Relaxed structures: Fe2Co

Biaxial strain was applied to Fe2Co in the (0001) plane. Positive strain is tensile. Indices refer to the conventional cell of the ordered crystal (P-3m1). On the cubic axes of the simpler crystal in which Fe and Co aren't told apart, (0001) is of the type {111}. The atoms and the rest of the lattice relaxed, so that the only stress is the imposed one.

Fe2Co (P-3m1), spin-polarized, relaxed in PBEsol (VASP):
{"group": "P-3m1", "cell": {"a": 3.954, "c": 2.435}, "sites": [["Co", "1a", 0, 0, 0], ["Fe", "2d", "1/3", "2/3", 0.3291]]}

Fe2Co (P-3m1), spin-polarized, relaxed in r2SCAN (our DFT code):
{"group": "P-3m1", "cell": {"a": 4.006, "c": 2.475}, "sites": [["Co", "1a", 0, 0, 0], ["Fe", "2d", "1/3", "2/3", 0.3216]]}

Fe2Co (P-3m1), -2.4% biaxial strain in the (0001) plane, spin-polarized, relaxed in PBEsol (VASP):
{"group": "P-3m1", "cell": {"a": 3.859, "c": 2.476}, "sites": [["Co", "1a", 0, 0, 0], ["Fe", "2d", "1/3", "2/3", 0.3314]]}

Fe2Co (P-3m1), -2.4% biaxial strain in the (0001) plane, spin-polarized, relaxed in r2SCAN (our DFT code):
{"group": "P-3m1", "cell": {"a": 3.91, "c": 2.517}, "sites": [["Co", "1a", 0, 0, 0], ["Fe", "2d", "1/3", "2/3", 0.3241]]}

Fe2Co (P-3m1), -1.2% biaxial strain in the (0001) plane, spin-polarized, relaxed in PBEsol (VASP):
{"group": "P-3m1", "cell": {"a": 3.907, "c": 2.455}, "sites": [["Co", "1a", 0, 0, 0], ["Fe", "2d", "1/3", "2/3", 0.3302]]}

Fe2Co (P-3m1), -1.2% biaxial strain in the (0001) plane, spin-polarized, relaxed in r2SCAN (our DFT code):
{"group": "P-3m1", "cell": {"a": 3.958, "c": 2.493}, "sites": [["Co", "1a", 0, 0, 0], ["Fe", "2d", "1/3", "2/3", 0.3229]]}

Fe2Co (P-3m1), +1.2% biaxial strain in the (0001) plane, spin-polarized, relaxed in PBEsol (VASP):
{"group": "P-3m1", "cell": {"a": 4.002, "c": 2.418}, "sites": [["Co", "1a", 0, 0, 0], ["Fe", "2d", "1/3", "2/3", 0.3281]]}

Fe2Co (P-3m1), +1.2% biaxial strain in the (0001) plane, spin-polarized, relaxed in r2SCAN (our DFT code):
{"group": "P-3m1", "cell": {"a": 4.054, "c": 2.458}, "sites": [["Co", "1a", 0, 0, 0], ["Fe", "2d", "1/3", "2/3", 0.3203]]}

Fe2Co (P-3m1), +2.4% biaxial strain in the (0001) plane, spin-polarized, relaxed in PBEsol (VASP):
{"group": "P-3m1", "cell": {"a": 4.049, "c": 2.403}, "sites": [["Co", "1a", 0, 0, 0], ["Fe", "2d", "1/3", "2/3", 0.3271]]}

Fe2Co (P-3m1), +2.4% biaxial strain in the (0001) plane, spin-polarized, relaxed in r2SCAN (our DFT code):
{"group": "P-3m1", "cell": {"a": 4.103, "c": 2.443}, "sites": [["Co", "1a", 0, 0, 0], ["Fe", "2d", "1/3", "2/3", 0.3186]]}

Fe2Co (P-3m1), +2.4% biaxial strain in the (0001) plane, other dimensions held, spin-polarized, relaxed in PBEsol (VASP):
{"group": "P-3m1", "cell": {"a": 4.049, "c": 2.435}, "sites": [["Co", "1a", 0, 0, 0], ["Fe", "2d", "1/3", "2/3", 0.3272]]}

Fe2Co (P-3m1), +2.4% biaxial strain in the (0001) plane, other dimensions held, spin-polarized, relaxed in r2SCAN (our DFT code):
{"group": "P-3m1", "cell": {"a": 4.103, "c": 2.475}, "sites": [["Co", "1a", 0, 0, 0], ["Fe", "2d", "1/3", "2/3", 0.3184]]}
